Crystal record: Cs4KRb3Te4 (P-43m)

Cs4KRb3Te4 was derived from CsRbTe (F-43m) by replacing 25% of the Rb by K in an ordered pattern.

r2SCAN: meta-GGA DFT (our DFT code), gave the structure
G0W0@HSE06: many-body GW (VASP), at the r2SCAN geometry
PBEsol: plane-wave DFT (our DFT code), relaxed for itself
MACE-MPA-0: machine-learned potential, relaxed for itself

Computing times, on virtual CPUs of a shared Intel Xeon server
Method | k-points | One run
r2SCAN (our DFT code) | 3×3×3 | 1.7 min on 1 CPU
PBEsol (our DFT code) | 3×3×3 | 66 s on 1 CPU
HSE06 (VASP) | 2×2×2 | not given
B3PW91 (VASP) | 2×2×2 | not given
G0W0@HSE06 (VASP) | 1×1×1 | not given
evGW@r2SCAN (VASP) | 1×1×1 | not given
MACE-MPA-0 | n/a | under 1 s on 1 CPU
One run is the wall time to compute the 12-atom cell from scratch, at fixed geometry with those k-points, plus any analysis of its bands, orbitals and charges, which differs between methods.

The G0W0@HSE06 gap is rough, as its basis and k-mesh aren't fully converged. Spin-orbit coupling is left out of the properties listed below, though the crystal holds Te.

Cubic, P-43m (No. 215), with a = 8.742 Å
K 1b (1/2, 1/2, 1/2)
Rb 3d (0, 0, 1/2)
Te 4e (0.252, 0.252, 0.252)
Cs 1a (0, 0, 0), 3c (0, 1/2, 1/2)

Property | Method and value
Band gap (eV) | r2SCAN gives 2.20, G0W0@HSE06 gives 3.37, PBEsol gives 1.84
Formation energy (eV/atom) | r2SCAN gives −1.213, PBEsol gives −1.002, MACE-MPA-0 gives −1.030
Volume per atom (Å³) | r2SCAN gives 55.67, PBEsol gives 52.89, MACE-MPA-0 gives 54.91
Mean static permittivity | r2SCAN gives 5.9, PBEsol gives 6.3
Bulk modulus (GPa) | PBEsol gives 12, MACE-MPA-0 gives 12
Harmonic-mean electron mass (m_e) | r2SCAN gives 0.329, PBEsol gives 0.308
Long-wavelength refractive index | r2SCAN gives 1.80, PBEsol gives 1.90
Shear modulus (GPa) | PBEsol gives 5, MACE-MPA-0 gives 3

In r2SCAN the gap is direct in this ordered cell; the valence edge is mainly Te p. evGW@r2SCAN tends to overestimate gaps. The self-consistent evGW@r2SCAN in the program VASP gives a band gap of 3.67 eV.

At 0 K, r2SCAN finds no imaginary vibration at the zone centre.